Monoclinic PbGeO2 from first principles

The starting structure is that of PbO (Pca2_1), with half of the Pb replaced by Ge in one ordered arrangement.

How was it computed?
VASP relaxed the cell in rev-vdW-DF2, with PBE PAW potentials (O, Ge_d, Pb_d), a 520 eV cutoff, Gaussian smearing of 0.02 eV. That geometry also served for the hybrid HSE06@PBE (GPAW) and r2SCAN+rVV10 (VASP).

Computing times, on virtual CPUs of a shared server
Method | k-points | One run
rev-vdW-DF2 (VASP) | 5×5×5 | not given
r2SCAN+rVV10 (VASP) | 5×5×5 | not given
HSE06@PBE (GPAW) | 3×3×3 | 2.7 min on 2 CPUs
One run is the wall time to compute the 8-atom cell from scratch, at fixed geometry with those k-points, plus any analysis of its bands, orbitals and charges, which differs between methods.

The HSE06@PBE k-mesh misses a band edge, which was reached by a step of 0.39 eV along the rev-vdW-DF2 bands. Spin-orbit coupling is left out of the properties listed below, though the crystal holds Pb. In rev-vdW-DF2, the conduction edge lies off the points of symmetry and was only roughly located, which at times puts the electron mass 10% or more off.

Where are the atoms?
The crystal is monoclinic (Pc). Its primitive cell in JSON:
{"lattice_angstrom": [[4.9722, 0.0, 0.1111], [0.0, 5.5202, 0.0], [0.1185, 0.0, 5.1776]], "species": ["O", "O", "O", "O", "Ge", "Ge", "Pb", "Pb"], "fractional": [[0.8844, 0.6508, 0.0846], [0.8844, 0.3492, 0.5846], [0.3474, 0.5939, 0.3692], [0.3474, 0.4061, 0.8692], [0.2552, 0.2862, 0.534], [0.2552, 0.7138, 0.034], [0.7521, 0.7449, 0.5121], [0.7521, 0.2551, 0.0121]]}

What does the calculation predict?
Band gap (eV): rev-vdW-DF2 gives 1.57, HSE06@PBE gives 2.34, r2SCAN+rVV10 gives 1.81
Formation energy (eV/atom): rev-vdW-DF2 gives −1.338
Volume per atom (Å³): rev-vdW-DF2 gives 17.75
Harmonic-mean electron mass (m_e): rev-vdW-DF2 gives 0.591

In rev-vdW-DF2 the gap is indirect; the valence edge is mainly O p and Ge s.